Crystal record: Zr4RhAg (Cmmm)

Zr4RhAg was built from Hf4RhCu (Cmmm) by replacing Hf by Zr, then replacing Cu by Ag.

Structure relaxed by r2SCAN in the program VASP. Also run on that structure: all-electron WC (FLEUR). Relaxed separately: PBEsol (GPAW) and the machine-learned potential PET-OMAD-S.

Computing times, on virtual CPUs of a shared Intel Xeon server
Method | k-points | One run
r2SCAN (VASP) | 9×9×8 | not given
r2SCAN (GPAW) | 9×9×8 | 10 min on 8 CPUs
PBEsol (GPAW) | 9×9×8 | 1.9 min on 6 CPUs
WC (FLEUR) | 9×9×8 | not given
mBEEF (VASP) | 9×9×8 | not given
PET-OMAD-S | n/a | under 1 s on 1 CPU
PBEsol+DMFT (w2dynamics) | 8×8×8 | not given
One run is the wall time to compute the 6-atom cell from scratch, at fixed geometry with those k-points, plus any analysis of its bands, orbitals and charges, which differs between methods. DMFT's k-points and times are for primitive cells, which can have fewer atoms, and one run covers its bands and all the iterations of its loop.

The density of states is a broadened average over interpolated bands, and can be 20% or more from the value at the Fermi level itself. The k-mesh alone can make changes of about 3% in the density of states, so its trend here is hardly resolved.

The crystal is orthorhombic (Cmmm). Its primitive cell in JSON:
{"lattice_angstrom": [[2.3585, -5.4512, 0.0], [2.3585, 5.4512, 0.0], [0.0, 0.0, 4.7084]], "species": ["Ag", "Rh", "Zr", "Zr", "Zr", "Zr"], "fractional": [[0.5, 0.5, 0.5], [0.0, 0.0, 0.0], [0.657, 0.343, 0.0], [0.343, 0.657, 0.0], [0.8433, 0.1567, 0.5], [0.1567, 0.8433, 0.5]]}

Method | Formation energy (eV/atom) | Volume per atom (Å³) | Bulk modulus (GPa) | Density of states within 0.4 eV of E_F (states/eV per atom)
r2SCAN | −0.336 | 20.18 | n/a | 0.60
PBEsol | −0.332 | 19.52 | n/a | 0.64
PET-OMAD-S | −0.312 | 19.50 | 123 | n/a
WC | n/a | n/a | n/a | 0.68

It has no band gap in r2SCAN. Dynamical mean-field theory (PBEsol+DMFT in w2dynamics; U = 4.5 eV and J = 0.67 eV on Rh d) describes the paramagnet at 600 K. Such results depend on U and J. The paramagnet is a Fermi liquid. It has a mass enhancement of 1.0 and no large unscreened d moment.

At 0 K, PET-OMAD-S finds no imaginary vibration in a supercell of 48 atoms.